Relaxed structures: IrNiSi2

Biaxial strain was applied to IrNiSi2 in the (001) plane. Positive strain is tensile. Indices refer to the conventional cell of the ordered crystal (Pmm2). The atoms and the rest of the lattice relaxed, so that the only stress is the imposed one.

IrNiSi2 (Pmm2), -1% biaxial strain in the (001) plane, relaxed in PBEsol (VASP):
{"group": "Pmm2", "cell": {"a": 2.877, "b": 3.436, "c": 4.973}, "sites": [["Ir", "1a", 0, 0, 0.6624], ["Ni", "1d", 0.5, 0.5, 0.3174], ["Si", "1a", 0, 0, 0.1654], ["Si", "1d", 0.5, 0.5, 0.8548]]}

IrNiSi2 (Pmm2), +1% biaxial strain in the (001) plane, relaxed in PBEsol (VASP):
{"group": "Pmm2", "cell": {"a": 2.935, "b": 3.505, "c": 4.896}, "sites": [["Ir", "1a", 0, 0, 0.663], ["Ni", "1d", 0.5, 0.5, 0.3203], ["Si", "1a", 0, 0, 0.1655], ["Si", "1d", 0.5, 0.5, 0.8512]]}

IrNiSi2 (Pmm2), +2% biaxial strain in the (001) plane, relaxed in PBEsol (VASP):
{"group": "Pmm2", "cell": {"a": 2.964, "b": 3.54, "c": 4.864}, "sites": [["Ir", "1a", 0, 0, 0.6632], ["Ni", "1d", 0.5, 0.5, 0.3218], ["Si", "1a", 0, 0, 0.1656], ["Si", "1d", 0.5, 0.5, 0.8495]]}

IrNiSi2 (Pmm2), +2% biaxial strain in the (001) plane, other dimensions held, relaxed in PBEsol (VASP):
{"group": "Pmm2", "cell": {"a": 2.964, "b": 3.54, "c": 4.933}, "sites": [["Ir", "1a", 0, 0, 0.6646], ["Ni", "1d", 0.5, 0.5, 0.3189], ["Si", "1a", 0, 0, 0.1669], ["Si", "1d", 0.5, 0.5, 0.8496]]}
